Relaxed structures: Ca2Mg4AsBi3

One point defect at a time was put into Ca2Mg4AsBi3: Mg vacancy (site 1 of 4); Mg-on-Ca antisite (6-fold site); Bi vacancy (site 3 of 3). The perfect cell has 30 atoms. Its lattice was held, and the atoms relaxed.

Ca2Mg4AsBi3 (P3m1), relaxed in PBEsol (VASP):
{"group": "P3m1", "cell": {"a": 4.635, "c": 14.924}, "sites": [["As", "1c", "2/3", "1/3", 0.6227], ["Bi", "1b", "1/3", "2/3", 0.3895], ["Bi", "1b", "1/3", "2/3", 0.8736], ["Bi", "1c", "2/3", "1/3", 0.1196], ["Ca", "1a", 0, 0, 0.5123], ["Ca", "1a", 0, 0, 0.9961], ["Mg", "1b", "1/3", "2/3", 0.1895], ["Mg", "1b", "1/3", "2/3", 0.6744], ["Mg", "1c", "2/3", "1/3", 0.3192], ["Mg", "1c", "2/3", "1/3", 0.803]]}

A neutral Mg vacancy (site 1 of 4) in Ca2Mg4AsBi3 (P3m1), 30-atom cell, relaxed in r2SCAN (VASP):
{"group": "P31m", "cell": {"a": 8.05, "c": 15.125}, "sites": [["As", "3c", 0, 0.3359, 0.374], ["Bi", "1a", 0, 0, 0.1285], ["Bi", "1a", 0, 0, 0.6002], ["Bi", "2b", "1/3", "2/3", 0.1278], ["Bi", "2b", "1/3", "2/3", 0.6172], ["Bi", "3c", 0, 0.309, 0.8754], ["Ca", "3c", 0, 0.6617, 0.0034], ["Ca", "3c", 0, 0.6629, 0.4884], ["Mg", "1a", 0, 0, 0.3288], ["Mg", "2b", "1/3", "2/3", 0.3247], ["Mg", "2b", "1/3", "2/3", 0.8136], ["Mg", "3c", 0, 0.3165, 0.683], ["Mg", "3c", 0, 0.3324, 0.1978]]}

A neutral Mg vacancy (site 1 of 4) in Ca2Mg4AsBi3 (P3m1), 30-atom cell, relaxed in PBEsol (VASP):
{"group": "P31m", "cell": {"a": 8.029, "c": 14.924}, "sites": [["As", "3c", 0, 0.3356, 0.3767], ["Bi", "1a", 0, 0, 0.1246], ["Bi", "1a", 0, 0, 0.5955], ["Bi", "2b", "1/3", "2/3", 0.1261], ["Bi", "2b", "1/3", "2/3", 0.6155], ["Bi", "3c", 0, 0.2996, 0.8765], ["Ca", "3c", 0, 0.6567, 0.0031], ["Ca", "3c", 0, 0.6609, 0.4879], ["Mg", "1a", 0, 0, 0.3304], ["Mg", "2b", "1/3", "2/3", 0.326], ["Mg", "2b", "1/3", "2/3", 0.8161], ["Mg", "3c", 0, 0.3156, 0.6821], ["Mg", "3c", 0, 0.331, 0.1976]]}

A neutral Mg-on-Ca antisite (6-fold site) in Ca2Mg4AsBi3 (P3m1), 30-atom cell, relaxed in r2SCAN (VASP):
{"group": "P31m", "cell": {"a": 8.05, "c": 15.125}, "sites": [["As", "3c", 0, 0.665, 0.373], ["Bi", "3c", 0, 0.3254, 0.1247], ["Bi", "3c", 0, 0.336, 0.6147], ["Bi", "3c", 0, 0.6757, 0.8817], ["Ca", "1a", 0, 0, 0.4895], ["Ca", "2b", "1/3", "2/3", 0.0033], ["Ca", "2b", "1/3", "2/3", 0.4876], ["Mg", "1a", 0, 0, 0.0062], ["Mg", "3c", 0, 0.33, 0.3222], ["Mg", "3c", 0, 0.339, 0.8127], ["Mg", "3c", 0, 0.6623, 0.195], ["Mg", "3c", 0, 0.6706, 0.6834]]}

A neutral Mg-on-Ca antisite (6-fold site) in Ca2Mg4AsBi3 (P3m1), 30-atom cell, relaxed in PBEsol (VASP):
{"group": "P31m", "cell": {"a": 8.029, "c": 14.924}, "sites": [["As", "3c", 0, 0.665, 0.3757], ["Bi", "3c", 0, 0.325, 0.1225], ["Bi", "3c", 0, 0.3367, 0.6118], ["Bi", "3c", 0, 0.6772, 0.8841], ["Ca", "1a", 0, 0, 0.4892], ["Ca", "2b", "1/3", "2/3", 0.0033], ["Ca", "2b", "1/3", "2/3", 0.4868], ["Mg", "1a", 0, 0, 0.0061], ["Mg", "3c", 0, 0.3297, 0.3234], ["Mg", "3c", 0, 0.3407, 0.8124], ["Mg", "3c", 0, 0.6615, 0.1951], ["Mg", "3c", 0, 0.6717, 0.683]]}

A neutral Bi vacancy (site 3 of 3) in Ca2Mg4AsBi3 (P3m1), 30-atom cell, spin-polarized, relaxed in r2SCAN (VASP):
{"group": "P31m", "cell": {"a": 8.05, "c": 15.125}, "sites": [["As", "3c", 0, 0.3302, 0.3732], ["Bi", "1a", 0, 0, 0.6136], ["Bi", "2b", "1/3", "2/3", 0.1314], ["Bi", "2b", "1/3", "2/3", 0.615], ["Bi", "3c", 0, 0.3296, 0.8806], ["Ca", "3c", 0, 0.6566, 0.0049], ["Ca", "3c", 0, 0.666, 0.4869], ["Mg", "1a", 0, 0, 0.3297], ["Mg", "1a", 0, 0, 0.8096], ["Mg", "2b", "1/3", "2/3", 0.3222], ["Mg", "2b", "1/3", "2/3", 0.8124], ["Mg", "3c", 0, 0.291, 0.1923], ["Mg", "3c", 0, 0.3325, 0.6817]]}

A neutral Bi vacancy (site 3 of 3) in Ca2Mg4AsBi3 (P3m1), 30-atom cell, spin-polarized, relaxed in PBEsol (VASP):
{"group": "P31m", "cell": {"a": 8.029, "c": 14.924}, "sites": [["As", "3c", 0, 0.3301, 0.3752], ["Bi", "1a", 0, 0, 0.6097], ["Bi", "2b", "1/3", "2/3", 0.1298], ["Bi", "2b", "1/3", "2/3", 0.6124], ["Bi", "3c", 0, 0.329, 0.8833], ["Ca", "3c", 0, 0.6568, 0.0049], ["Ca", "3c", 0, 0.6644, 0.4861], ["Mg", "1a", 0, 0, 0.3334], ["Mg", "1a", 0, 0, 0.8086], ["Mg", "2b", "1/3", "2/3", 0.3232], ["Mg", "2b", "1/3", "2/3", 0.8127], ["Mg", "3c", 0, 0.2879, 0.1911], ["Mg", "3c", 0, 0.332, 0.6812]]}
